Relaxed structures: Hf2ZrCN2

In Hf2ZrCN2, every Zr atom was replaced by Nb or Ta. Each began in the structure of Hf2ZrCN2, and the atoms and the lattice relaxed within its symmetry.

Hf2ZrCN2 (I4mm), relaxed in r2SCAN (our DFT code):
{"group": "I4mm", "cell": {"a": 3.234, "c": 13.832}, "sites": [["C", "2a", 0, 0, 0.8353], ["Hf", "2a", 0, 0, 0.3329], ["Hf", "2a", 0, 0, 0.9968], ["N", "2a", 0, 0, 0.164], ["N", "2a", 0, 0, 0.5008], ["Zr", "2a", 0, 0, 0.6701]]}

Hf2ZrCN2 (I4mm), relaxed in vdW-DF3-opt1 (Quantum ESPRESSO):
{"group": "I4mm", "cell": {"a": 3.221, "c": 13.754}, "sites": [["C", "2a", 0, 0, 0.8352], ["Hf", "2a", 0, 0, 0.333], ["Hf", "2a", 0, 0, 0.9976], ["N", "2a", 0, 0, 0.1646], ["N", "2a", 0, 0, 0.5003], ["Zr", "2a", 0, 0, 0.6694]]}

Hf2ZrCN2 (I4mm), relaxed in vdW-DF-cx (SIESTA):
{"group": "I4mm", "cell": {"a": 3.226, "c": 13.772}, "sites": [["C", "2a", 0, 0, 0.8351], ["Hf", "2a", 0, 0, 0.3329], ["Hf", "2a", 0, 0, 0.9976], ["N", "2a", 0, 0, 0.1647], ["N", "2a", 0, 0, 0.5004], ["Zr", "2a", 0, 0, 0.6693]]}

Hf2NbCN2 (I4mm), relaxed in vdW-DF3-opt1 (Quantum ESPRESSO):
{"group": "I4mm", "cell": {"a": 3.181, "c": 13.555}, "sites": [["C", "2a", 0, 0, 0.8341], ["Hf", "2a", 0, 0, 0.3293], ["Hf", "2a", 0, 0, 0.9989], ["N", "2a", 0, 0, 0.1649], ["N", "2a", 0, 0, 0.5012], ["Nb", "2a", 0, 0, 0.6716]]}

Hf2NbCN2 (I4mm), relaxed in vdW-DF-cx (SIESTA):
{"group": "I4mm", "cell": {"a": 3.186, "c": 13.576}, "sites": [["C", "2a", 0, 0, 0.8341], ["Hf", "2a", 0, 0, 0.3291], ["Hf", "2a", 0, 0, 0.9989], ["N", "2a", 0, 0, 0.1649], ["N", "2a", 0, 0, 0.5014], ["Nb", "2a", 0, 0, 0.6716]]}

Hf2TaCN2 (I4mm), relaxed in r2SCAN (our DFT code):
{"group": "I4mm", "cell": {"a": 3.189, "c": 13.6}, "sites": [["C", "2a", 0, 0, 0.8328], ["Hf", "2a", 0, 0, 0.3297], ["Hf", "2a", 0, 0, 0.9962], ["N", "2a", 0, 0, 0.1635], ["N", "2a", 0, 0, 0.5042], ["Ta", "2a", 0, 0, 0.6735]]}

Hf2TaCN2 (I4mm), relaxed in PBEsol (our DFT code):
{"group": "I4mm", "cell": {"a": 3.172, "c": 13.506}, "sites": [["C", "2a", 0, 0, 0.8323], ["Hf", "2a", 0, 0, 0.3305], ["Hf", "2a", 0, 0, 0.9971], ["N", "2a", 0, 0, 0.1645], ["N", "2a", 0, 0, 0.5036], ["Ta", "2a", 0, 0, 0.6721]]}

Hf2TaCN2 (I4mm), relaxed in vdW-DF3-opt1 (Quantum ESPRESSO):
{"group": "I4mm", "cell": {"a": 3.178, "c": 13.528}, "sites": [["C", "2a", 0, 0, 0.8326], ["Hf", "2a", 0, 0, 0.3304], ["Hf", "2a", 0, 0, 0.9971], ["N", "2a", 0, 0, 0.1644], ["N", "2a", 0, 0, 0.5032], ["Ta", "2a", 0, 0, 0.6722]]}

Hf2TaCN2 (I4mm), relaxed in vdW-DF-cx (SIESTA):
{"group": "I4mm", "cell": {"a": 3.183, "c": 13.55}, "sites": [["C", "2a", 0, 0, 0.8325], ["Hf", "2a", 0, 0, 0.3304], ["Hf", "2a", 0, 0, 0.997], ["N", "2a", 0, 0, 0.1643], ["N", "2a", 0, 0, 0.5036], ["Ta", "2a", 0, 0, 0.6724]]}

Hf2TaCN2 (I4mm), held on the lattice of Hf2ZrCN2, relaxed in r2SCAN (our DFT code):
{"group": "I4mm", "cell": {"a": 3.234, "c": 13.832}, "sites": [["C", "2a", 0, 0, 0.8328], ["Hf", "2a", 0, 0, 0.329], ["Hf", "2a", 0, 0, 0.9957], ["N", "2a", 0, 0, 0.1635], ["N", "2a", 0, 0, 0.5044], ["Ta", "2a", 0, 0, 0.6746]]}

Hf2TaCN2 (I4mm), held on the lattice of Hf2ZrCN2, relaxed in PBEsol (our DFT code):
{"group": "I4mm", "cell": {"a": 3.214, "c": 13.733}, "sites": [["C", "2a", 0, 0, 0.8322], ["Hf", "2a", 0, 0, 0.3299], ["Hf", "2a", 0, 0, 0.9965], ["N", "2a", 0, 0, 0.1644], ["N", "2a", 0, 0, 0.5039], ["Ta", "2a", 0, 0, 0.6731]]}

Hf2TaCN2 (I4mm), held on the lattice of Hf2ZrCN2, relaxed in vdW-DF3-opt1 (Quantum ESPRESSO):
{"group": "I4mm", "cell": {"a": 3.221, "c": 13.754}, "sites": [["C", "2a", 0, 0, 0.8326], ["Hf", "2a", 0, 0, 0.3298], ["Hf", "2a", 0, 0, 0.9966], ["N", "2a", 0, 0, 0.1643], ["N", "2a", 0, 0, 0.5034], ["Ta", "2a", 0, 0, 0.6732]]}

Hf2TaCN2 (I4mm), held on the lattice of Hf2ZrCN2, relaxed in vdW-DF-cx (SIESTA):
{"group": "I4mm", "cell": {"a": 3.225, "c": 13.773}, "sites": [["C", "2a", 0, 0, 0.8324], ["Hf", "2a", 0, 0, 0.3298], ["Hf", "2a", 0, 0, 0.9964], ["N", "2a", 0, 0, 0.1642], ["N", "2a", 0, 0, 0.5038], ["Ta", "2a", 0, 0, 0.6733]]}
